Relaxed structures: SnSSe

Hydrostatic pressure was applied to SnSSe. The atoms and the lattice relaxed at each pressure.

SnSSe (P3m1), at 1 GPa, relaxed in PBE+D3(BJ) (VASP):
{"group": "P3m1", "cell": {"a": 3.74, "c": 5.771}, "sites": [["S", "1b", "1/3", "2/3", 0.2618], ["Se", "1c", "2/3", "1/3", 0.7297], ["Sn", "1a", 0, 0, 0.0084]]}

SnSSe (P3m1), at 2 GPa, relaxed in PBE+D3(BJ) (VASP):
{"group": "P3m1", "cell": {"a": 3.728, "c": 5.673}, "sites": [["S", "1b", "1/3", "2/3", 0.2662], ["Se", "1c", "2/3", "1/3", 0.7253], ["Sn", "1a", 0, 0, 0.0085]]}

SnSSe (P3m1), at 3 GPa, relaxed in PBE+D3(BJ) (VASP):
{"group": "P3m1", "cell": {"a": 3.716, "c": 5.595}, "sites": [["S", "1b", "1/3", "2/3", 0.2697], ["Se", "1c", "2/3", "1/3", 0.7217], ["Sn", "1a", 0, 0, 0.0086]]}

SnSSe (P3m1), at 4 GPa, relaxed in PBE+D3(BJ) (VASP):
{"group": "P3m1", "cell": {"a": 3.704, "c": 5.533}, "sites": [["S", "1b", "1/3", "2/3", 0.2726], ["Se", "1c", "2/3", "1/3", 0.7188], ["Sn", "1a", 0, 0, 0.0087]]}
